Computed properties of Zr2NbCN2 (Immm)

Zr2NbCN2 was modelled from Ti2NbCN2 (Immm; itself made from TiN by substitution) by replacing Ti by Zr.

Method
The geometry is from PBEsol (VASP, 520 eV cutoff) under symmetry constraints. Values from the machine-learned potential PET-MAD-S 1.6 follow a separate relaxation.

Computing times, on virtual CPUs of a shared server
Method | k-points | One run
PBEsol (VASP) | 13×13×13 | 4.4 min on 2 CPUs
PET-MAD-S 1.6 | n/a | under 1 s on 1 CPU
One run is the wall time to compute the 6-atom cell from scratch, at fixed geometry with those k-points, plus any analysis of its bands, orbitals and charges, which differs between methods.

The density of states is a broadened average over interpolated bands, and can be 20% or more from the value at the Fermi level itself. The formation energy's elemental references include diamond-cubic C.

Structure
data_Zr2NbCN2
_symmetry_space_group_name_H-M 'Immm'
_symmetry_Int_Tables_number 71
_cell_length_a 3.212
_cell_length_b 4.495
_cell_length_c 9.644
_cell_angle_alpha 90
_cell_angle_beta 90
_cell_angle_gamma 90
loop_
_atom_site_label
_atom_site_fract_x
_atom_site_fract_y
_atom_site_fract_z
C1 0.5 0 0
N1 0 0.5 0.1648
Zr1 0 0 0.1647
Nb1 0 0 0.5

Properties
Property | Method and value
Formation energy (eV/atom) | PBEsol gives −1.457, PET-MAD-S 1.6 gives −1.482
Volume per atom (Å³) | PBEsol gives 11.60, PET-MAD-S 1.6 gives 11.98
Bulk modulus (GPa) | PET-MAD-S 1.6 gives 221
Density of states at E_F (states/eV per atom) | PBEsol gives 0.33

It has no band gap in PBEsol, and the states at the Fermi level are mainly Nb d and Zr d.

Stability
At 0 K, PET-MAD-S 1.6 finds it unstable, with imaginary vibration in a supercell of 24 atoms (down to 88i cm⁻¹).